Cr3MoO12 (P4)

Cr3MoO12 was derived from W3MoO12 (P4; itself made from WO3 by substitution) by replacing W by Cr.

Method
PBE: plane-wave DFT, gave the structure
PET-MAD-S 1.6: machine-learned potential, relaxed for itself

Computing times, on virtual CPUs of a shared Intel Xeon (Granite Rapids) server
Method | k-points | One run
PBE | 6×6×4 | 2.2 min on 1 CPU
r2SCAN | 6×6×4 | 5.2 min on 2 CPUs
PET-MAD-S 1.6 | n/a | under 1 s on 1 CPU
One run is the wall time to compute the 16-atom cell from scratch, at fixed geometry with those k-points, plus any analysis of its bands, orbitals and charges, which differs between methods.

The cell's proportions changed by 36% as it relaxed. A machine-learned potential finds that this structure, once disturbed, distorts and gains at least 93 meV per atom. The density of states is a broadened average over interpolated bands, and can be 20% or more from the value at the Fermi level itself. The orbitals' densities at the program's own Fermi level add up to more than the PBE density of states. Two such values in three are over 10% too low, and some by half. The properties listed below are for a state with no moment on Cr.

Structure
The crystal is tetragonal (P4). Its primitive cell in fractional coordinates:
a, b, c = 4.807, 4.807, 10.036 Å; α, β, γ = 90°, 90°, 90°
O 0.3132 0.8267 0.7451
O 0.8152 0.3149 0.2523
O 0.3149 0.1848 0.2523
O 0.1848 0.6851 0.2523
O 0.8267 0.6868 0.7451
O 0.6868 0.1733 0.7451
O 0.1733 0.3132 0.7451
O 0.6851 0.8152 0.2523
O 0 0 0.0514
O 0.5 0.5 0.4526
O 0 0 0.5399
O 0.5 0.5 0.9678
Mo 0.5 0.5 0.7993
Cr 0 0 0.2073
Cr 0 0 0.6958
Cr 0.5 0.5 0.2964

Stability
At 0 K, PET-MAD-S 1.6 finds it unstable, with imaginary vibration at the zone centre (down to 374i cm⁻¹).

Properties
Property | Method and value
Formation energy (eV/atom) | PBE gives −1.590
Volume per atom (Å³) | PBE gives 14.49, PET-MAD-S 1.6 gives 13.06
Density of states within 0.4 eV of E_F (states/eV per atom) | PBE gives 0.09

It has no band gap in PBE, and the states at the Fermi level are mainly O p and Cr d.